Computed properties of Sn2AsI (Pmc21)

The starting structure is that of GeS (Pnma), with Ge replaced by Sn and S replaced by equal parts of As and I in one ordered arrangement.

rev-vdW-DF2: plane-wave DFT (VASP), gave the structure

Computing times, on virtual CPUs of a shared server
Method | k-points | One run
rev-vdW-DF2 (VASP) | 9×8×3 | 2.4 min on 4 CPUs
r2SCAN+rVV10 (VASP) | 9×8×3 | 9.1 min on 1 CPU
One run is the wall time to compute the 8-atom cell from scratch, at fixed geometry with those k-points, plus any analysis of its bands, orbitals and charges, which differs between methods.

A machine-learned potential finds that this structure, once disturbed, distorts and gains at least 11 meV per atom. The density of states is a broadened average over interpolated bands, and can be 20% or more from the value at the Fermi level itself. The formation energy's elemental references include the I2 molecule.

{"space_group": "Pmc21 (No. 26)", "abc_angstrom": [4.227, 4.946, 12.127], "angles": [90, 90, 90], "sites": [["As", "2b", 0.5, 0.285, 0.3509], ["Sn", "2a", 0, 0.0719, 0.8879], ["Sn", "2b", 0.5, 0.2371, 0.1335], ["I", "2a", 0, 0.7231, 0.1277]]}

Property | rev-vdW-DF2
Formation energy (eV/atom) | −0.178
Volume per atom (Å³) | 31.69
Density of states at E_F (states/eV per atom) | 0.20

It has no band gap in rev-vdW-DF2, and the states at the Fermi level are mainly Sn p and As p.